Relaxed structures: MnAl2Te4

In MnAl2Te4, one Mn atom in 4 was replaced by Cr, Ga or Ag. All runs used one cell of 28 atoms, in which the atoms and the lattice relaxed.

MnAl2Te4 (Fmm2), spin-polarized, relaxed in PBEsol (VASP):
{"group": "Fmm2", "cell": {"a": 8.328, "b": 8.337, "c": 12.226}, "sites": [["Al", "8b", 0.25, 0.25, 0.2499], ["Mn", "4a", 0, 0, 0.0004], ["Te", "8c", 0, 0.229, 0.6176], ["Te", "8d", 0.2297, 0, 0.3823]]}

Cr substituting for Mn in MnAl2Te4 (Fmm2), 1 in 4, spin-polarized, relaxed in PBEsol (VASP):
{"group": "Imm2", "cell": {"a": 8.305, "b": 16.569, "c": 12.329}, "sites": [["Al", "8e", 0.2492, 0.3747, 0.2483], ["Al", "8e", 0.2494, 0.3749, 0.7518], ["Cr", "2a", 0, 0, 0.0028], ["Mn", "2b", 0, 0.5, 0.9984], ["Mn", "4d", 0, 0.2505, 0.4997], ["Te", "4c", 0.2282, 0.5, 0.62], ["Te", "4c", 0.2304, 0, 0.6164], ["Te", "4d", 0, 0.1146, 0.3828], ["Te", "4d", 0, 0.1325, 0.8799], ["Te", "4d", 0, 0.3625, 0.8844], ["Te", "4d", 0, 0.3855, 0.3807], ["Te", "8e", 0.2296, 0.2489, 0.1176]]}

Ga substituting for Mn in MnAl2Te4 (Fmm2), 1 in 4, spin-polarized, relaxed in PBEsol (VASP):
{"group": "Imm2", "cell": {"a": 8.334, "b": 16.639, "c": 12.164}, "sites": [["Al", "8e", 0.2464, 0.3758, 0.2514], ["Al", "8e", 0.2472, 0.1268, 0.2487], ["Ga", "2a", 0, 0, 0.9993], ["Mn", "2b", 0, 0.5, 0.002], ["Mn", "4d", 0, 0.2481, 0.4996], ["Te", "4c", 0.225, 0.5, 0.6135], ["Te", "4c", 0.2277, 0, 0.6177], ["Te", "4d", 0, 0.1132, 0.3826], ["Te", "4d", 0, 0.1376, 0.8862], ["Te", "4d", 0, 0.3664, 0.8797], ["Te", "4d", 0, 0.3848, 0.3866], ["Te", "8e", 0.2307, 0.2519, 0.1167]]}

Ag substituting for Mn in MnAl2Te4 (Fmm2), 1 in 4, spin-polarized, relaxed in PBEsol (VASP):
{"group": "Imm2", "cell": {"a": 8.2, "b": 16.644, "c": 12.394}, "sites": [["Ag", "2a", 0, 0, 0.9975], ["Al", "8e", 0.2462, 0.1265, 0.7487], ["Al", "8e", 0.2469, 0.376, 0.7515], ["Mn", "2b", 0, 0.5, 0.9999], ["Mn", "4d", 0, 0.2511, 0.4972], ["Te", "4c", 0.2223, 0.5, 0.621], ["Te", "4c", 0.2293, 0, 0.6183], ["Te", "4d", 0, 0.1148, 0.3826], ["Te", "4d", 0, 0.1392, 0.8805], ["Te", "4d", 0, 0.364, 0.8871], ["Te", "4d", 0, 0.3853, 0.3789], ["Te", "8e", 0.2298, 0.2478, 0.1177]]}
